Relaxed structures from a DFT study of interstitial Co in ZnSe (F-43m)

They can include metastable forms and reference structures, such as a clean host or a free molecule. Learned potentials proposed many of the starting structures, and made any amorphous part.

A periodic cell (CoSe64Zn64, atomic moments summing to 1.1 μB), relaxed in r2SCAN:
129
Lattice="-11.333 0 11.333 0 11.333 11.333 -11.333 11.333 0" pbc="T T T"
Zn -8.503 8.503 0.003
Zn -5.665 2.834 2.832
Zn -8.494 5.669 2.828
Zn -11.338 8.503 2.835
Zn -14.167 11.331 2.837
Se -4.246 4.25 4.244
Se -7.066 7.084 4.234
Se -9.909 9.915 4.24
Se -12.748 12.776 4.218
Zn -8.476 8.514 5.642
Zn -11.334 11.357 5.613
Zn -2.831 2.836 5.66
Zn -5.661 5.668 5.66
Zn -2.838 8.503 5.668
Zn -16.995 11.334 5.667
Zn -8.505 14.162 5.668
Se -12.818 9.954 6.942
Se -9.859 7.014 7.021
Se -7.072 4.238 7.072
Se -4.255 7.082 7.085
Se -7.075 9.916 7.077
Se -9.923 12.736 7.089
Se -15.59 12.762 7.084
Se -12.753 15.594 7.072
Zn -11.261 8.349 8.412
Zn -8.501 0 8.499
Zn -5.667 2.835 8.501
Zn -8.478 5.635 8.506
Zn -2.834 5.673 8.498
Zn -5.669 8.502 8.502
Zn -14.191 11.347 8.5
Zn -2.837 11.332 8.501
Zn -8.447 11.361 8.502
Zn -11.319 14.212 8.487
Co -11.823 10.539 8.979
Se -9.917 4.24 9.915
Se -12.745 7.043 9.905
Se -7.088 7.076 9.915
Se -15.598 9.915 9.917
Se -4.252 9.912 9.92
Se -18.418 12.749 9.915
Se -12.745 12.822 9.915
Se -7.051 12.776 9.917
Se -15.588 15.588 9.915
Se -9.904 15.595 9.92
Se -12.75 18.416 9.917
Se -9.785 9.965 9.983
Zn -8.502 2.831 11.332
Zn -11.343 5.649 11.329
Zn -16.994 5.672 11.332
Zn -5.672 5.666 11.335
Zn -14.146 8.507 11.301
Zn -2.838 8.497 11.336
Zn -17.009 11.332 11.332
Zn -5.67 11.332 11.334
Zn -0.003 11.332 11.335
Zn -8.495 14.169 11.332
Zn -2.838 14.158 11.335
Zn -11.332 17.006 11.334
Zn -8.488 8.442 11.394
Zn -11.339 11.344 11.363
Zn -14.202 14.188 11.367
Se -12.76 4.245 12.742
Se -15.566 7.087 12.731
Se -18.416 9.914 12.749
Se -21.249 12.746 12.747
Se -7.078 15.583 12.748
Se -9.939 7.058 12.765
Se -12.757 9.912 12.761
Se -7.078 9.908 12.755
Se -15.597 12.737 12.762
Se -4.252 12.737 12.754
Se -9.918 12.761 12.757
Se -18.422 15.579 12.752
Se -12.75 15.588 12.753
Se -15.588 18.408 12.752
Se -9.919 18.417 12.755
Se -12.754 21.245 12.751
Zn -11.332 2.847 14.146
Zn -16.985 8.503 14.149
Zn -14.166 5.672 14.157
Zn -11.343 8.503 14.174
Zn -5.675 8.493 14.166
Zn -19.83 11.332 14.158
Zn -14.168 11.332 14.173
Zn -8.502 11.333 14.16
Zn -17.01 14.166 14.172
Zn -11.337 14.168 14.164
Zn -19.839 16.987 14.176
Zn -14.173 16.998 14.168
Se -12.758 7.083 15.586
Se -15.584 9.913 15.582
Se -9.918 9.915 15.582
Se -18.421 12.74 15.587
Se -12.751 12.749 15.582
Se -7.08 12.743 15.579
Se -21.257 15.572 15.589
Se -15.589 15.579 15.586
Se -9.907 15.571 15.569
Se -18.422 18.404 15.584
Se -12.753 18.409 15.585
Se -15.595 21.24 15.572
Zn -11.334 5.676 16.994
Zn -8.501 8.502 16.997
Zn -16.994 11.332 16.996
Zn -11.336 11.333 16.998
Zn -14.169 14.164 16.998
Zn -8.498 14.161 16.994
Zn -17.017 16.986 17.002
Zn -11.342 16.968 16.972
Zn -14.24 19.77 16.978
Se -12.752 9.915 18.417
Se -15.582 12.746 18.415
Se -9.916 12.745 18.414
Se -18.425 15.57 18.423
Se -12.75 15.573 18.413
Se -21.249 18.417 18.415
Se -15.604 18.39 18.435
Se -18.418 21.249 18.413
Zn -11.334 8.503 19.832
Zn -16.981 14.18 19.831
Zn -11.335 14.161 19.831
Zn -19.828 17.01 19.832
Zn -14.168 16.98 19.837
Zn -17.012 19.838 19.837
Se -12.751 12.744 21.25
Se -15.578 15.578 21.26
Se -18.419 18.417 21.256
Se -21.251 21.248 21.251

A periodic cell (CoSe64Zn64, charge +2, atomic moments summing to 2.7 μB), relaxed in r2SCAN:
129
Lattice="-11.333 0 11.333 0 11.333 11.333 -11.333 11.333 0" pbc="T T T"
Zn -0.131 0.142 0.131
Zn -5.574 5.592 0.094
Zn -8.507 8.512 0.148
Zn -2.834 0.027 2.834
Zn -5.658 2.854 2.826
Zn -2.834 5.667 2.834
Zn -8.499 5.672 2.86
Zn -11.334 8.507 2.863
Zn -5.667 8.504 2.862
Zn -8.501 11.338 2.863
Se -4.251 4.259 4.252
Se -7.086 7.088 4.256
Se -9.917 9.921 4.257
Se -12.749 12.759 4.252
Zn -5.537 0.142 5.536
Zn -0.095 5.589 5.573
Zn -8.499 2.872 5.666
Zn -2.826 2.854 5.659
Zn -11.331 5.677 5.67
Zn -5.668 5.677 5.668
Zn -14.139 8.507 5.667
Zn -8.501 8.505 5.677
Zn -2.862 8.504 5.667
Zn -11.333 11.341 5.668
Zn -5.672 11.334 5.672
Zn -8.501 14.148 5.667
Se -7.084 4.263 7.084
Se -9.917 7.087 7.083
Se -4.255 7.088 7.086
Se -12.744 9.92 7.084
Se -7.084 9.919 7.085
Se -9.916 12.75 7.084
Se -15.569 12.77 7.103
Se -12.749 15.59 7.102
Zn -8.501 0.163 8.5
Zn -11.334 2.872 8.501
Zn -5.667 2.872 8.499
Zn -14.142 5.672 8.501
Zn -8.5 5.685 8.5
Zn -2.86 5.672 8.499
Zn -16.853 8.512 8.493
Zn -11.324 8.505 8.5
Zn -5.677 8.505 8.501
Zn -0.148 8.511 8.506
Zn -14.138 11.338 8.499
Zn -8.5 11.33 8.5
Zn -2.863 11.338 8.501
Zn -11.333 14.148 8.499
Zn -5.667 14.148 8.502
Zn -8.499 16.863 8.501
Se -9.916 4.263 9.916
Se -12.745 7.088 9.915
Se -7.083 7.087 9.918
Se -15.563 9.939 9.935
Se -9.916 9.919 9.916
Se -4.257 9.92 9.917
Se -7.084 12.75 9.916
Se -18.398 12.778 9.936
Se -12.749 12.754 9.922
Se -15.581 15.587 9.924
Se -9.933 15.569 9.934
Se -12.771 18.404 9.935
Zn -14.175 2.854 11.342
Zn -8.502 2.872 11.334
Zn -11.333 5.678 11.333
Zn -5.67 5.677 11.33
Zn -14.139 8.504 11.333
Zn -8.5 8.505 11.324
Zn -2.863 8.507 11.334
Zn -16.991 11.35 11.344
Zn -11.329 11.334 11.329
Zn -5.668 11.342 11.333
Zn -8.498 14.148 11.334
Zn -14.166 14.171 11.336
Zn -11.343 16.996 11.344
Se -12.749 4.258 12.75
Se -9.915 7.088 12.745
Se -7.083 9.921 12.744
Se -9.922 12.755 12.749
Se -4.252 12.76 12.749
Se -7.101 15.59 12.749
Se -15.577 7.109 12.757
Se -18.399 9.938 12.771
Se -12.751 9.925 12.75
Se -21.23 12.769 12.765
Se -15.581 12.756 12.753
Se -18.41 15.587 12.752
Se -12.753 15.584 12.753
Se -15.583 18.414 12.752
Se -9.935 18.404 12.772
Se -12.76 21.238 12.761
Zn -8.501 5.672 14.14
Zn -11.334 8.504 14.139
Zn -5.667 8.507 14.138
Zn -8.499 11.338 14.137
Zn -11.342 2.853 14.174
Zn -14.167 11.34 14.166
Zn -16.998 14.171 14.167
Zn -11.336 14.171 14.166
Zn -14.167 17.001 14.167
Se -12.756 7.109 15.577
Se -15.583 9.926 15.583
Se -9.935 9.939 15.563
Se -18.411 12.755 15.584
Se -12.753 12.756 15.58
Se -7.103 12.77 15.569
Se -21.232 15.59 15.585
Se -15.582 15.585 15.581
Se -9.924 15.587 15.581
Se -18.399 18.404 15.563
Se -12.752 18.414 15.583
Se -15.573 21.238 15.573
Zn -8.495 8.512 16.852
Zn -11.344 11.35 16.989
Zn -14.168 14.171 16.997
Zn -16.991 16.996 16.99
Se -12.771 9.939 18.399
Se -15.584 12.755 18.411
Se -9.937 12.779 18.397
Se -18.399 15.569 18.4
Se -12.753 15.588 18.41
Se -21.237 18.433 18.429
Se -15.563 18.404 18.398
Se -18.421 21.251 18.421
Co -19.834 19.87 19.832
Se -12.765 12.77 21.23
Se -15.585 15.591 21.233
Se -18.429 18.433 21.238
Se -21.244 21.25 21.245

A periodic cell (CoSe27Zn27, charge +1, atomic moments summing to 1.9 μB), relaxed in r2SCAN:
55
Lattice="-8.4998 0 8.4998 0 8.4998 8.4998 -8.4998 8.4998 0" pbc="T T T"
Zn -2.809 5.65 2.859
Se -4.253 4.236 4.25
Se -7.112 7.084 4.239
Se -9.943 9.933 4.228
Zn -8.519 8.584 5.647
Zn -2.832 2.846 5.672
Zn -5.611 5.673 5.664
Zn -2.807 8.48 5.685
Zn -5.674 11.338 5.67
Zn -8.494 14.156 5.678
Co -8.284 5.472 5.892
Se -9.93 7.084 7.05
Se -4.251 7.081 7.093
Se -12.71 9.863 7.08
Se -7.084 9.914 7.084
Se -9.915 12.735 7.088
Se -6.955 4.121 7.209
Zn -2.829 5.661 8.483
Zn -5.67 8.508 8.499
Zn -8.498 11.338 8.494
Zn -2.839 11.332 8.501
Zn -5.673 14.158 8.495
Zn -8.496 16.985 8.493
Zn -8.503 5.671 8.554
Zn -11.352 8.519 8.579
Zn -14.007 11.167 8.659
Se -9.916 4.235 9.916
Se -12.736 7.037 9.931
Se -7.075 7.079 9.919
Se -9.883 9.897 9.935
Se -4.261 9.917 9.911
Se -7.083 12.737 9.915
Se -9.942 15.591 9.899
Se -15.586 9.864 9.956
Se -12.712 12.745 9.953
Zn -8.496 2.843 11.338
Zn -5.685 5.658 11.339
Zn -14.087 8.521 11.315
Zn -2.851 8.512 11.321
Zn -11.35 11.27 11.319
Zn -5.67 11.334 11.331
Zn -8.516 14.178 11.253
Zn -8.486 8.479 11.361
Se -9.915 12.754 12.749
Se -12.772 15.589 12.727
Se -9.904 7.063 12.765
Se -12.733 9.896 12.787
Se -7.07 9.902 12.754
Se -15.584 12.736 12.755
Zn -11.414 14.173 14.148
Zn -8.49 11.274 14.177
Zn -14.177 16.983 14.173
Se -9.913 9.905 15.598
Se -12.753 12.736 15.586
Se -15.58 15.566 15.591

A periodic cell (CoSe27Zn27, charge +1, atomic moments summing to 1.9 μB), relaxed in r2SCAN:
55
Lattice="-8.4998 0 8.4998 0 8.4998 8.4998 -8.4998 8.4998 0" pbc="T T T"
Zn -5.635 5.633 0.005
Zn -5.638 2.811 2.838
Zn -2.832 5.627 2.828
Zn -8.48 5.656 2.835
Zn -11.334 8.498 2.84
Zn -5.655 8.477 2.833
Zn -8.508 11.301 2.829
Se -7.064 7.058 4.249
Se -4.241 4.223 4.263
Se -9.901 9.88 4.26
Zn -2.81 2.818 5.629
Zn -5.656 5.656 5.666
Zn -8.48 8.471 5.663
Zn -8.496 14.158 5.678
Se -12.801 9.813 6.997
Se -7.081 4.233 7.07
Se -9.897 7.027 7.055
Se -4.248 7.079 7.074
Se -7.051 9.88 7.066
Se -9.934 12.702 7.156
Zn -8.498 0.011 8.508
Zn -5.722 2.855 8.522
Zn -8.51 5.627 8.499
Zn -2.833 5.761 8.529
Zn -11.304 8.391 8.486
Zn -5.653 8.491 8.505
Zn -8.384 11.304 8.511
Zn -2.83 11.309 8.502
Co -11.586 11.09 8.553
Se -9.914 4.211 9.92
Se -12.734 7.051 9.921
Se -7.097 7.058 9.902
Se -15.565 9.897 9.926
Se -9.848 9.86 9.91
Se -4.243 9.888 9.922
Se -7.047 12.73 9.938
Se -12.766 12.82 9.95
Se -9.887 15.591 9.944
Zn -11.33 11.336 11.332
Zn -5.785 5.713 11.431
Zn -8.469 8.403 11.414
Se -12.73 9.899 12.721
Se -7.094 9.898 12.743
Se -9.898 12.726 12.732
Se -12.741 15.541 12.748
Se -9.938 7.029 12.778
Se -15.611 12.698 12.783
Zn -5.794 8.36 14.078
Zn -11.334 8.508 14.166
Zn -14.134 11.308 14.159
Zn -8.511 11.319 14.171
Zn -11.331 14.117 14.159
Se -9.91 9.894 15.584
Se -12.739 12.713 15.583
Se -15.6 15.528 15.623

A periodic cell (CoSe27Zn27, charge +1, atomic moments summing to 1.9 μB), relaxed in r2SCAN:
55
Lattice="-8.4998 0 8.4998 0 8.4998 8.4998 -8.4998 8.4998 0" pbc="T T T"
Zn -2.803 0.035 2.786
Zn -8.409 5.695 2.763
Se -4.227 4.235 4.21
Se -7.056 7.078 4.224
Se -9.896 9.903 4.222
Zn -2.812 2.84 5.621
Zn -5.625 5.668 5.617
Zn -8.485 8.497 5.631
Zn -5.714 0.078 5.665
Zn -8.429 2.802 5.658
Zn -11.35 5.672 5.693
Se -7.074 4.269 7.032
Se -9.901 7.07 7.045
Se -12.718 9.901 7.04
Se -4.232 7.068 7.06
Se -7.075 9.896 7.053
Se -9.901 12.734 7.057
Zn -8.385 0.105 8.343
Zn -5.717 2.785 8.373
Zn -2.797 5.68 8.444
Zn -8.505 5.663 8.471
Zn -11.324 8.477 8.465
Zn -5.658 8.495 8.459
Zn -8.486 11.323 8.459
Se -9.825 15.642 9.834
Se -9.904 4.231 9.877
Se -12.732 7.06 9.876
Se -7.075 7.067 9.87
Se -15.552 9.912 9.888
Se -9.899 9.886 9.869
Se -4.236 9.897 9.873
Se -12.776 12.692 9.877
Se -7.059 12.728 9.869
Co -11.277 14.146 11.215
Zn -8.501 2.828 11.292
Zn -11.318 5.656 11.291
Zn -5.737 5.653 11.313
Zn -14.14 8.477 11.288
Zn -8.5 8.473 11.289
Zn -11.337 11.228 11.292
Zn -5.632 11.337 11.287
Se -9.903 7.059 12.71
Se -12.748 9.879 12.731
Se -7.078 9.91 12.678
Se -15.588 12.713 12.73
Se -9.903 12.73 12.708
Se -12.759 15.577 12.719
Zn -8.502 5.655 14.126
Zn -11.317 8.466 14.122
Zn -14.165 11.313 14.136
Se -9.916 9.921 15.516
Se -15.552 15.557 15.524
Se -12.747 12.717 15.551
Zn -11.32 11.331 16.969
Zn -14.142 14.159 16.965

A periodic cell (CoSe27Zn27, atomic moments summing to 1.1 μB), relaxed in r2SCAN:
55
Lattice="-8.4998 0 8.4998 0 8.4998 8.4998 -8.4998 8.4998 0" pbc="T T T"
Zn -5.632 2.866 2.894
Se -7.071 7.005 4.197
Se -9.963 9.885 4.184
Se -4.197 4.258 4.283
Zn -8.679 8.308 5.473
Zn -8.484 2.82 5.668
Zn -5.652 5.657 5.676
Zn -14.154 8.499 5.669
Zn -5.709 11.24 5.745
Zn -11.298 11.318 5.681
Zn -8.472 14.141 5.674
Se -7.242 9.658 6.918
Se -7.064 4.225 7.081
Se -9.96 6.998 7.076
Se -4.2 7.026 7.082
Se -12.723 9.893 7.083
Se -9.851 12.691 7.096
Co -5.827 10.86 8.271
Zn -8.385 11.249 8.441
Zn -11.261 2.861 8.517
Zn -14.121 5.739 8.532
Zn -8.465 5.664 8.492
Zn -5.649 8.406 8.46
Zn -16.983 8.498 8.496
Zn -11.287 8.509 8.502
Zn -14.151 11.313 8.497
Zn -11.299 14.095 8.482
Se -9.863 4.261 9.942
Se -7.049 7.037 9.929
Se -12.694 7.107 9.948
Se -15.564 9.891 9.924
Se -9.864 9.909 9.913
Se -4.234 9.98 9.924
Se -12.731 12.706 9.917
Se -7.014 12.742 9.908
Se -9.914 15.55 9.883
Zn -2.857 8.441 11.293
Zn -8.461 8.492 11.32
Zn -16.97 11.32 11.342
Zn -11.325 11.282 11.326
Zn -14.169 14.103 11.339
Zn -8.526 14.126 11.297
Zn -11.291 5.675 11.351
Zn -14.145 8.502 11.354
Se -7.057 9.911 12.749
Se -9.914 12.703 12.74
Se -12.77 15.552 12.735
Se -9.867 7.076 12.764
Se -12.736 9.9 12.781
Se -15.553 12.692 12.788
Zn -11.361 14.126 14.119
Zn -11.313 8.488 14.17
Se -9.904 9.908 15.59
Se -12.751 12.736 15.642
Se -15.562 15.574 15.589

A periodic cell (CoSe27Zn27, atomic moments summing to 1.1 μB), relaxed in r2SCAN:
55
Lattice="-8.4998 0 8.4998 0 8.4998 8.4998 -8.4998 8.4998 0" pbc="T T T"
Zn -5.687 2.878 2.842
Zn -8.549 5.714 2.839
Zn -2.869 0.044 2.866
Zn -0.025 2.884 2.861
Se -4.252 4.281 4.244
Se -7.018 7.057 4.231
Se -9.984 9.985 4.25
Co -6.242 9.029 5.383
Zn -5.692 0.054 5.693
Zn -8.512 2.883 5.682
Zn -2.874 2.885 5.68
Zn -11.367 5.716 5.702
Zn -5.645 5.671 5.685
Zn -8.59 8.592 5.654
Zn -5.733 11.394 5.704
Se -7.096 4.289 7.102
Se -9.943 7.139 7.09
Se -4.257 7.116 7.113
Se -12.769 9.965 7.103
Se -9.952 12.809 7.085
Se -7.111 9.986 7.298
Zn -8.512 0.058 8.511
Zn -11.358 2.879 8.509
Zn -5.693 2.883 8.514
Zn -14.185 5.712 8.516
Zn -8.524 5.725 8.499
Zn -2.832 5.726 8.532
Zn -11.352 8.554 8.513
Zn -5.659 8.521 8.57
Zn -8.596 11.471 8.566
Se -9.93 4.29 9.914
Se -12.758 7.116 9.914
Se -7.106 7.104 9.947
Se -15.61 9.97 9.931
Se -9.953 9.969 9.945
Se -12.784 12.811 9.924
Se -9.926 15.643 9.946
Se -4.25 9.957 9.951
Se -7.103 12.81 9.952
Zn -11.341 5.715 11.331
Zn -14.17 8.571 11.303
Zn -8.513 8.56 11.339
Zn -11.341 11.449 11.313
Zn -5.7 5.718 11.372
Se -12.704 9.936 12.735
Se -9.924 7.125 12.751
Se -7.101 9.958 12.766
Se -15.614 12.802 12.77
Se -9.936 12.799 12.78
Se -12.777 15.622 12.783
Zn -8.516 5.732 14.173
Zn -11.329 8.534 14.18
Se -9.93 9.958 15.596
Se -12.779 12.782 15.594
Se -15.603 15.622 15.604

A periodic cell (CoSe27Zn27, charge +2, atomic moments summing to 2.8 μB), relaxed in r2SCAN:
55
Lattice="-8.4998 0 8.4998 0 8.4998 8.4998 -8.4998 8.4998 0" pbc="T T T"
Zn -2.806 5.628 2.9
Se -4.249 4.211 4.266
Se -7.085 7.103 4.273
Co -7.122 9.63 4.317
Se -9.852 9.871 4.277
Zn -5.619 5.635 5.721
Zn -0.014 5.687 5.702
Zn -14.166 8.498 5.672
Zn -2.815 8.466 5.705
Zn -11.334 11.343 5.716
Zn -8.683 8.358 5.866
Se -7.088 9.866 7.041
Se -7.079 4.218 7.093
Se -4.23 7.058 7.105
Se -12.738 9.883 7.097
Se -9.905 12.736 7.091
Se -9.992 6.949 7.181
Zn -8.449 5.619 8.549
Zn -11.339 8.512 8.531
Zn -5.634 8.458 8.519
Zn -14.124 11.344 8.496
Zn -8.533 11.344 8.518
Zn -2.832 11.271 8.515
Zn -11.329 14.137 8.511
Zn -5.714 14.131 8.496
Zn -8.514 16.966 8.498
Se -9.945 4.23 9.909
Se -12.698 6.971 9.889
Se -7.082 7.072 9.931
Se -9.909 9.888 9.931
Se -4.249 9.887 9.938
Se -12.745 12.732 9.932
Se -7.08 12.711 9.937
Se -9.918 15.559 9.913
Se -15.574 9.885 9.967
Zn -14.006 8.422 11.188
Zn -8.526 2.924 11.288
Zn -5.632 5.687 11.321
Zn -11.316 11.345 11.313
Zn -8.539 14.137 11.302
Zn -11.33 16.959 11.321
Zn -8.488 8.497 11.354
Zn -5.668 11.302 11.351
Se -9.909 7.073 12.76
Se -12.784 9.882 12.764
Se -7.076 9.892 12.764
Se -15.575 12.736 12.763
Se -9.906 12.719 12.766
Se -12.742 15.575 12.77
Zn -11.365 14.119 14.134
Zn -8.488 11.306 14.17
Zn -14.105 11.423 14.216
Se -9.904 9.896 15.593
Se -12.724 12.732 15.634
Se -15.568 15.573 15.596

A periodic cell (CoSe27Zn27, charge +1, atomic moments summing to 2 μB), relaxed in r2SCAN:
55
Lattice="-8.4998 0 8.4998 0 8.4998 8.4998 -8.4998 8.4998 0" pbc="T T T"
Zn -0.002 0.015 0.017
Zn -2.817 2.83 0.016
Zn -2.814 0.017 2.826
Zn -5.633 2.836 2.834
Zn 0 2.833 2.833
Zn -8.5 5.697 2.836
Zn -2.819 5.652 2.843
Zn -5.681 8.514 2.84
Se -4.251 4.248 4.259
Se -7.079 7.076 4.257
Se -9.913 9.914 4.252
Zn -8.501 2.835 5.701
Zn -2.817 2.841 5.652
Zn -0.006 5.65 5.653
Zn -5.663 5.674 5.672
Zn -8.495 8.514 5.652
Zn -2.837 8.498 5.672
Zn -5.683 11.329 5.653
Se -7.077 4.247 7.086
Co -12.761 7.083 7.069
Se -9.934 7.078 7.09
Se -4.249 7.079 7.086
Se -12.748 9.895 7.085
Se -7.081 9.907 7.086
Se -9.919 12.747 7.088
Zn -5.682 2.839 8.516
Zn -8.494 5.652 8.515
Zn -2.837 5.673 8.494
Zn -5.663 8.498 8.494
Zn -8.501 11.334 8.471
Zn -11.262 8.576 8.574
Zn -5.741 14.093 8.579
Se -9.913 4.243 9.923
Se -12.745 7.076 9.906
Se -7.079 7.078 9.915
Se -15.582 9.913 9.923
Se -4.25 9.906 9.915
Se -12.747 12.747 9.914
Se -9.917 15.575 9.915
Se -9.883 9.94 9.954
Se -7.111 12.711 9.95
Zn -5.683 5.65 11.325
Zn -8.502 8.466 11.334
Zn -11.367 11.334 11.335
Se -7.118 9.943 12.717
Se -15.586 12.741 12.749
Se -9.889 12.711 12.725
Se -9.919 7.077 12.759
Se -12.749 9.906 12.758
Se -12.752 15.578 12.766
Zn -5.741 8.58 14.089
Zn -11.258 14.096 14.09
Se -9.918 9.906 15.587
Se -12.75 12.762 15.586
Se -15.563 15.575 15.583

A periodic cell (CoSe27Zn27, charge +2, net moment 3 μB), relaxed in HSE06:
55
Lattice="-8.4998 0 8.4998 0 8.4998 8.4998 -8.4998 8.4998 0" pbc="T T T"
Zn -0.117 0.127 0.117
Zn -2.77 2.775 0.09
Zn -5.683 5.681 0.161
Zn -2.74 0.128 2.742
Zn -0.092 2.772 2.766
Zn -5.679 2.866 2.866
Zn -8.492 5.677 2.866
Zn -2.868 5.675 2.868
Zn -5.682 8.486 2.871
Se -4.263 4.254 4.269
Se -7.092 7.077 4.271
Se -9.918 9.927 4.295
Zn -5.681 0.17 5.681
Zn -8.493 2.865 5.68
Zn -2.864 2.864 5.683
Zn -11.201 5.681 5.676
Zn -5.678 5.672 5.68
Zn -0.161 5.68 5.683
Zn -8.489 8.488 5.68
Zn -2.869 8.487 5.682
Zn -5.678 11.195 5.68
Se -7.093 4.257 7.094
Se -9.91 7.104 7.116
Se -4.265 7.077 7.094
Se -12.741 9.936 7.121
Se -7.113 9.904 7.117
Se -9.94 12.736 7.116
Zn -5.681 2.865 8.494
Zn -8.492 5.675 8.492
Zn -2.864 5.677 8.495
Zn -11.335 8.517 8.522
Zn -5.676 8.488 8.489
Zn -8.52 11.335 8.521
Se -9.929 4.283 9.931
Se -12.742 7.107 9.948
Se -7.113 7.107 9.911
Se -15.564 9.924 9.94
Se -9.929 9.92 9.93
Se -4.293 9.927 9.923
Se -12.745 12.736 9.915
Se -7.113 12.736 9.944
Se -9.926 15.564 9.931
Zn -5.678 5.679 11.198
Zn -8.524 8.517 11.335
Zn -11.337 11.336 11.338
Se -9.947 7.106 12.744
Se -12.742 9.902 12.745
Se -7.118 9.937 12.74
Se -9.913 12.737 12.748
Se -15.583 12.758 12.778
Se -12.764 15.587 12.764
Co -14.178 14.21 14.179
Se -9.937 9.926 15.567
Se -12.773 12.758 15.587
Se -15.593 15.583 15.596

A periodic cell (CoSe27Zn27, charge +1, net moment 2 μB), relaxed in HSE06:
55
Lattice="-8.4998 0 8.4998 0 8.4998 8.4998 -8.4998 8.4998 0" pbc="T T T"
Zn 0 0.001 0.002
Zn -2.819 2.82 0.004
Zn -5.68 5.679 0.003
Zn -2.817 0.006 2.82
Zn -5.663 2.842 2.839
Zn -8.5 5.679 2.823
Zn -2.837 5.664 2.84
Zn -5.678 8.497 2.823
Zn -8.499 11.32 2.822
Se -4.249 4.245 4.252
Se -7.078 7.072 4.25
Se -9.919 9.917 4.252
Zn -8.5 8.5 5.633
Zn -5.681 0.005 5.683
Zn -8.499 2.821 5.681
Zn -2.837 2.842 5.664
Zn -5.662 5.663 5.663
Zn -2.821 8.497 5.681
Zn -8.499 14.18 5.683
Zn -11.248 5.757 5.753
Zn -5.753 11.247 5.755
Se -7.078 4.241 7.081
Se -9.873 7.119 7.131
Se -4.247 7.071 7.082
Se -12.75 9.916 7.08
Se -7.122 9.868 7.126
Se -9.918 12.746 7.082
Zn -5.68 2.821 8.499
Zn -8.501 5.629 8.501
Zn -2.819 5.68 8.5
Zn -11.37 8.501 8.503
Zn -5.63 8.501 8.501
Zn -8.501 11.366 8.503
Se -9.92 4.241 9.925
Se -12.751 7.071 9.923
Se -7.128 7.121 9.873
Se -15.582 9.907 9.917
Se -9.879 9.87 9.881
Se -4.248 9.916 9.925
Se -12.752 12.745 9.946
Se -7.079 12.747 9.923
Se -9.913 15.579 9.917
Zn -5.753 5.76 11.247
Zn -11.251 11.251 11.251
Zn -8.502 8.502 11.37
Se -9.918 7.071 12.755
Se -12.749 9.936 12.754
Se -7.078 9.916 12.754
Se -15.553 12.744 12.751
Se -9.944 12.743 12.755
Co -12.76 12.766 12.753
Se -12.749 15.554 12.751
Se -9.913 9.908 15.587
Se -12.746 12.743 15.558
Se -15.584 15.58 15.589

A periodic cell (CoSe27Zn27, net moment 1 μB), relaxed in HSE06:
55
Lattice="-8.4998 0 8.4998 0 8.4998 8.4998 -8.4998 8.4998 0" pbc="T T T"
Zn 0 0.004 0.005
Zn -5.648 5.649 0.008
Zn -8.486 5.664 2.83
Zn -2.839 5.652 2.814
Zn -8.498 11.312 2.829
Se -4.248 4.248 4.23
Se -7.057 7.076 4.232
Se -9.908 9.897 4.245
Zn -2.829 2.841 5.624
Zn -8.468 8.502 5.642
Zn -5.655 5.665 5.657
Zn -2.838 8.5 5.667
Zn -5.659 11.312 5.67
Zn -8.511 14.143 5.678
Se -9.851 7.008 7.023
Se -12.818 9.947 6.952
Se -7.077 4.245 7.068
Se -4.247 7.077 7.082
Se -7.07 9.897 7.086
Se -9.923 12.72 7.098
Zn -11.251 8.353 8.399
Zn -5.687 2.847 8.488
Zn -8.476 5.634 8.508
Zn -2.82 5.688 8.496
Zn -5.663 8.488 8.508
Zn -8.45 11.345 8.504
Zn -2.825 11.321 8.497
Co -11.819 10.534 8.98
Se -9.907 4.227 9.917
Se -12.731 7.053 9.896
Se -7.082 7.062 9.924
Se -15.575 9.907 9.913
Se -4.245 9.9 9.919
Se -7.056 12.748 9.926
Se -12.745 12.791 9.921
Se -9.906 15.578 9.922
Se -9.791 9.955 9.985
Zn -14.139 8.495 11.301
Zn -5.663 11.317 11.337
Zn -11.336 16.988 11.336
Zn -8.495 8.437 11.384
Zn -11.321 11.343 11.363
Zn -14.201 14.159 11.368
Se -12.746 9.905 12.747
Se -7.08 9.888 12.747
Se -9.933 7.045 12.766
Se -15.592 12.719 12.764
Se -9.894 12.743 12.751
Se -12.751 15.559 12.754
Zn -11.336 14.131 14.146
Zn -5.726 8.429 14.155
Zn -8.488 11.32 14.16
Se -9.91 9.902 15.578
Se -12.745 12.725 15.58
Se -15.599 15.543 15.606

A periodic cell (CoSe27Zn27, charge -1), relaxed in HSE06:
55
Lattice="-8.4998 0 8.4998 0 8.4998 8.4998 -8.4998 8.4998 0" pbc="T T T"
Se -4.21 4.214 4.215
Se -7.058 7.027 4.219
Se -9.875 9.88 4.225
Zn -5.641 0.033 5.635
Zn -5.632 5.634 5.641
Zn -11.24 5.651 5.605
Zn -8.468 8.449 5.643
Zn -11.297 11.313 5.65
Zn -5.688 11.181 5.683
Se -7.052 4.213 7.056
Se -4.212 7.035 7.067
Se -9.889 7.068 7.066
Se -12.699 9.881 7.069
Se -7.095 9.857 7.098
Se -9.855 12.707 7.052
Zn -14.131 5.67 8.5
Zn -8.465 5.654 8.469
Zn -5.639 8.455 8.474
Zn -11.206 8.552 8.534
Zn -8.545 11.234 8.545
Zn -14.113 11.317 8.464
Zn -11.28 14.119 8.454
Se -12.69 12.716 9.834
Se -9.877 4.209 9.888
Se -12.69 7.071 9.875
Se -7.061 7.066 9.893
Se -15.525 9.864 9.872
Se -4.211 9.882 9.878
Se -7.051 12.704 9.861
Se -9.877 15.545 9.876
Se -9.999 10.013 10.002
Zn -5.602 5.645 11.242
Zn -8.531 8.552 11.205
Zn -11.296 5.651 11.298
Zn -14.13 8.428 11.295
Zn -16.96 11.262 11.268
Zn -5.643 11.313 11.296
Zn -8.453 14.12 11.279
Zn -11.28 16.978 11.285
Zn -12.197 12.099 12.197
Se -9.874 7.073 12.692
Se -7.07 9.892 12.699
Se -9.832 12.723 12.693
Se -15.656 12.788 12.655
Se -12.732 15.616 12.731
Se -12.765 9.755 12.763
Co -13.635 13.382 13.64
Zn -8.499 5.673 14.13
Zn -11.294 8.435 14.131
Zn -8.469 11.32 14.116
Se -9.872 9.866 15.533
Se -15.54 15.566 15.544
Se -12.654 12.789 15.657
Zn -11.262 11.273 16.963
Zn -16.963 16.975 16.963
